Triclinic CoC2N2S2 from first principles

CoC2N2S2 was modelled from MnC2N2S2 (C2/m) by replacing Mn by Fe, then replacing Fe by Co.

How was it computed?
rVV10: plane-wave DFT (our DFT code), gave the structure
G0W0@r2SCAN: many-body GW (VASP), at the rVV10 geometry

Computing times, on virtual CPUs of a shared AMD EPYC server
Method | k-points | One run
rVV10 (our DFT code) | 6×5×5 | 98 s on 1 CPU
r2SCAN+rVV10 (our DFT code) | 6×5×5 | 58 s on 2 CPUs
Hartree-Fock (our DFT code) | 3×3×3 | 5.2 min on 2 CPUs
HSE06 (our DFT code) | 3×3×3 | 91 s on 2 CPUs
G0W0@r2SCAN (VASP) | 2×2×2 | not given
evGW0@r2SCAN (VASP) | 2×2×2 | not given
One run is the wall time to compute the 14-atom cell from scratch, at fixed geometry with those k-points, plus any analysis of its bands, orbitals and charges, which differs between methods. Semilocal runs correct the energies, forces and stresses of HSE06 (our DFT code) for a coarse k-mesh, and a single run's time leaves them out.

The G0W0@r2SCAN gap is rough, as its basis and k-mesh aren't fully converged. The formation energy's elemental references include diamond-cubic C and the S8 molecule. Bulk CoC2N2S2 was computed with one antiparallel order, which can lower its symmetry. At its relaxed geometry under rVV10, the parallel order ends within 15 meV per magnetic atom, so the true order is left open. The geometry comes from the rVV10 functional, which tends to make lattice constants too large, by up to about 3%.

Where are the atoms?
{"space_group": "P-1 (No. 2)", "abc_angstrom": [3.673, 5.403, 5.929], "angles": [75.09, 87.93, 72.12], "sites": [["C", "2i", 0.7694, 0.4706, 0.2139], ["N", "2i", 0.8638, 0.2666, 0.1593], ["S", "2i", 0.3625, 0.2279, 0.7332], ["Co", "1a", 0, 0, 0]]}

What does the calculation predict?
Method | Band gap (eV) | Formation energy (eV/atom) | Volume per atom (Å³) | Bulk modulus (GPa)
rVV10 | 0.37 | 0.060 | 15.44 | 30
G0W0@r2SCAN | 1.56 | n/a | n/a | n/a

In rVV10 the gap is nearly direct; the valence edge is mainly Co d and S p. The self-consistent evGW0@r2SCAN in the program VASP gives a band gap of 1.94 eV. Hartree-Fock typically makes a semiconductor's gap 5.9 eV too wide. Hartree-Fock in our DFT code disagrees on the band gap, giving 11.42 eV. The hybrid HSE06 in our DFT code disagrees on the band gap, giving 2.35 eV. PBEsol+DMFT in the program w2dynamics has no result, as its moments came out too far above those with which the cell was relaxed.

What has been measured?
A sample of this composition has been made, with a cell that fits C2/m (Bassey et al., 2020).

What is known of its stability?
At 0 K, rVV10 finds no imaginary vibration at the zone centre. In rVV10 it is unstable against its elements.